Relaxed structures: Sr2Zn2Al

In Sr2Zn2Al, every Zn atom was replaced by Cu, Ga or Ag. Each began in the structure of Sr2Zn2Al, and the atoms and the lattice relaxed within its symmetry.

Sr2Zn2Al (Immm), relaxed in MS-B86bl (VASP):
{"group": "Immm", "cell": {"a": 4.576, "b": 5.843, "c": 10.115}, "sites": [["Al", "2b", 0, 0.5, 0.5], ["Sr", "4i", 0, 0, 0.3101], ["Zn", "4g", 0, 0.2401, 0]]}

Sr2Zn2Al (Immm), relaxed in HSE06 (our DFT code):
{"group": "Immm", "cell": {"a": 4.544, "b": 5.904, "c": 10.156}, "sites": [["Al", "2b", 0, 0.5, 0.5], ["Sr", "4i", 0, 0, 0.3098], ["Zn", "4g", 0, 0.2396, 0]]}

Sr2Zn2Al (Immm), relaxed in HSE12s (our DFT code):
{"group": "Immm", "cell": {"a": 4.561, "b": 5.925, "c": 10.178}, "sites": [["Al", "2b", 0, 0.5, 0.5], ["Sr", "4i", 0, 0, 0.3095], ["Zn", "4g", 0, 0.2401, 0]]}

Sr2Cu2Al (Immm), relaxed in r2SCAN (our DFT code):
{"group": "Immm", "cell": {"a": 4.353, "b": 6.008, "c": 9.577}, "sites": [["Al", "2b", 0, 0.5, 0.5], ["Cu", "4g", 0, 0.2082, 0], ["Sr", "4i", 0, 0, 0.3127]]}

Sr2Cu2Al (Immm), relaxed in HSE06 (our DFT code):
{"group": "Immm", "cell": {"a": 4.39, "b": 6.071, "c": 9.674}, "sites": [["Al", "2b", 0, 0.5, 0.5], ["Cu", "4g", 0, 0.2125, 0], ["Sr", "4i", 0, 0, 0.31]]}

Sr2Cu2Al (Immm), relaxed in HSE12s (our DFT code):
{"group": "Immm", "cell": {"a": 4.415, "b": 6.093, "c": 9.681}, "sites": [["Al", "2b", 0, 0.5, 0.5], ["Cu", "4g", 0, 0.2136, 0], ["Sr", "4i", 0, 0, 0.3091]]}

Sr2Ga2Al (Immm), relaxed in r2SCAN (our DFT code):
{"group": "Immm", "cell": {"a": 4.229, "b": 6.794, "c": 9.713}, "sites": [["Al", "2b", 0, 0.5, 0.5], ["Ga", "4g", 0, 0.2144, 0], ["Sr", "4i", 0, 0, 0.3142]]}

Sr2Ga2Al (Immm), relaxed in HSE06 (our DFT code):
{"group": "Immm", "cell": {"a": 4.237, "b": 6.823, "c": 9.817}, "sites": [["Al", "2b", 0, 0.5, 0.5], ["Ga", "4g", 0, 0.2167, 0], ["Sr", "4i", 0, 0, 0.312]]}

Sr2Ga2Al (Immm), relaxed in HSE12s (our DFT code):
{"group": "Immm", "cell": {"a": 4.243, "b": 6.829, "c": 9.835}, "sites": [["Al", "2b", 0, 0.5, 0.5], ["Ga", "4g", 0, 0.2164, 0], ["Sr", "4i", 0, 0, 0.312]]}

Sr2Ag2Al (Immm), relaxed in MS-B86bl (VASP):
{"group": "Immm", "cell": {"a": 4.542, "b": 6.165, "c": 9.97}, "sites": [["Ag", "4g", 0, 0.2482, 0], ["Al", "2b", 0, 0.5, 0.5], ["Sr", "4i", 0, 0, 0.3045]]}

Sr2Ag2Al (Immm), relaxed in HSE06 (our DFT code):
{"group": "Immm", "cell": {"a": 4.652, "b": 6.08, "c": 9.86}, "sites": [["Ag", "4g", 0, 0.2483, 0], ["Al", "2b", 0, 0.5, 0.5], ["Sr", "4i", 0, 0, 0.304]]}

Sr2Ag2Al (Immm), relaxed in HSE12s (our DFT code):
{"group": "Immm", "cell": {"a": 4.667, "b": 6.1, "c": 9.864}, "sites": [["Ag", "4g", 0, 0.2485, 0], ["Al", "2b", 0, 0.5, 0.5], ["Sr", "4i", 0, 0, 0.3036]]}

Sr2Cu2Al (Immm), held on the lattice of Sr2Zn2Al, relaxed in PBEsol (our DFT code):
{"group": "Immm", "cell": {"a": 4.487, "b": 5.722, "c": 9.919}, "sites": [["Al", "2b", 0, 0.5, 0.5], ["Cu", "4g", 0, 0.2188, 0], ["Sr", "4i", 0, 0, 0.3128]]}

Sr2Cu2Al (Immm), held on the lattice of Sr2Zn2Al, relaxed in r2SCAN (our DFT code):
{"group": "Immm", "cell": {"a": 4.517, "b": 5.823, "c": 10.057}, "sites": [["Al", "2b", 0, 0.5, 0.5], ["Cu", "4g", 0, 0.211, 0], ["Sr", "4i", 0, 0, 0.3149]]}

Sr2Cu2Al (Immm), held on the lattice of Sr2Zn2Al, relaxed in HSE06 (our DFT code):
{"group": "Immm", "cell": {"a": 4.544, "b": 5.905, "c": 10.154}, "sites": [["Al", "2b", 0, 0.5, 0.5], ["Cu", "4g", 0, 0.2142, 0], ["Sr", "4i", 0, 0, 0.313]]}

Sr2Cu2Al (Immm), held on the lattice of Sr2Zn2Al, relaxed in HSE12s (our DFT code):
{"group": "Immm", "cell": {"a": 4.561, "b": 5.926, "c": 10.175}, "sites": [["Al", "2b", 0, 0.5, 0.5], ["Cu", "4g", 0, 0.2155, 0], ["Sr", "4i", 0, 0, 0.3121]]}
